Trigonal Mg3CdGeO6 from first principles

Mg3CdGeO6 was derived from Mg3CdSnO6 (R3m; itself made from Zn3In2O6 by substitution) by replacing Sn by Ge.

r2SCAN: meta-GGA DFT (VASP), gave the structure
PET-OMat-S: machine-learned potential, relaxed for itself

Computing times, on virtual CPUs of a shared Intel Xeon server
Method | k-points | One run
r2SCAN (VASP) | 10×10×10 | 3.7 min on 4 CPUs
MS-B86bl (VASP) | 10×10×10 | 8 min on 2 CPUs
PET-OMat-S | n/a | under 1 s on 1 CPU
One run is the wall time to compute the 11-atom cell from scratch, at fixed geometry with those k-points, plus any analysis of its bands, orbitals and charges, which differs between methods.

A machine-learned potential finds that this structure, once disturbed, distorts and gains at least 7 meV per atom. The density of states is a broadened average over interpolated bands, and can be 20% or more from the value at the Fermi level itself.

The crystal is trigonal (R3m). Its primitive cell in POSCAR format:
Mg3CdGeO6
1.0
1.6706 2.8936 0
-1.6706 2.8936 0
0 -1.9291 14.0166
O Mg Cd Ge
6 3 1 1
Direct
0.9066 0.9066 0.7198
0.09 0.09 0.27
0.1946 0.1946 0.5837
0.8175 0.8175 0.4525
0.3028 0.3028 0.9084
0.6939 0.6939 0.0816
0.2591 0.2591 0.7774
0.7388 0.7388 0.2165
0.135 0.135 0.4049
0.9991 0.9991 0.9974
0.8627 0.8627 0.588

Method | Formation energy (eV/atom) | Volume per atom (Å³) | Bulk modulus (GPa) | Density of states within 0.4 eV of E_F (states/eV per atom)
r2SCAN | −2.050 | 12.32 | n/a | 0.27
PET-OMat-S | n/a | 12.82 | 110 | n/a

It has no band gap in r2SCAN, and the states at the Fermi level are mainly O p.

At 0 K, PET-OMat-S finds it unstable, with imaginary vibration in a supercell of 44 atoms (down to 182i cm⁻¹).